V2GeO (R3m)

V2GeO was modelled from Ti2CO (R3m) by replacing C by Ge, then replacing Ti by V.

r2SCAN: meta-GGA DFT (our DFT code), gave the structure
PBEsol: plane-wave DFT (our DFT code), relaxed for itself
RPA@r2SCAN: random-phase approximation (VASP), at the r2SCAN geometry
MACE-MPA-0: machine-learned potential, relaxed for itself

Computing times, on virtual CPUs of a shared AMD EPYC server
Method | k-points | One run
r2SCAN (our DFT code) | 16×16×16 | 1.7 min on 1 CPU
PBEsol (our DFT code) | 16×16×16 | 62 s on 1 CPU
r2SCAN-L (VASP) | 16×16×16 | not given
HSE06 (our DFT code) | 13×13×13 | 47 s on 8 CPUs
RPA@r2SCAN (VASP) | n/a | not given
MACE-MPA-0 | n/a | under 1 s on 1 CPU
PBEsol+DMFT (w2dynamics) | 16×16×16 | not given
One run is the wall time to compute the 4-atom cell from scratch, at fixed geometry with those k-points, plus any analysis of its bands, orbitals and charges, which differs between methods. The RPA's time for a cell covers about twenty starts of its program, on the primitive cell and several k-meshes, which count as one run. DMFT's k-points and times are for primitive cells, which can have fewer atoms, and one run covers its bands and all the iterations of its loop.

The RPA's numerical error is about 5 meV per atom in a crystal with a clear gap and 15 in one without, or at times three times that, so it doesn't resolve smaller differences. The Fermi velocity is from interpolated bands, which at times puts it 10 to 20% too low. The density of states is a broadened average over interpolated bands, and can be 20% or more from the value at the Fermi level itself.

The crystal is trigonal (R3m). Its primitive cell in fractional coordinates:
a, b, c = 2.719, 2.719, 7.249 Å; α, β, γ = 100.81°, 100.81°, 60°
Ge 0.4078 0.4078 0.2235
O 0.2417 0.2417 0.7252
V 0.9734 0.9734 0.9203
V 0.8423 0.8423 0.5269

Property | r2SCAN | PBEsol | RPA@r2SCAN | MACE-MPA-0
Formation energy (eV/atom) | −0.993 | −0.989 | −0.982 | n/a
Volume per atom (Å³) | 11.33 | 11.17 | n/a | 13.81
Density of states at E_F (states/eV per atom) | 0.93 | 1.08 | n/a | n/a
Highest phonon at Γ (cm⁻¹) | 506 | 497 | n/a | 280
Mean Fermi velocity (10⁵ m/s) | 1.7 | 1.7 | n/a | n/a

It has no band gap in r2SCAN, and the states at the Fermi level are mainly V d. Dynamical mean-field theory (PBEsol+DMFT in w2dynamics; U = 5.8 eV and J = 0.64 eV on V d; a static U of 8 eV on O p) describes the paramagnet at 600 K. Such results depend on U and J, and some true Mott insulators stay metals. The paramagnet is a Fermi liquid. It has a mass enhancement of 1.4 and no large unscreened d moment.

At 0 K, r2SCAN finds no imaginary vibration at the zone centre, though PBEsol finds it unstable against strain.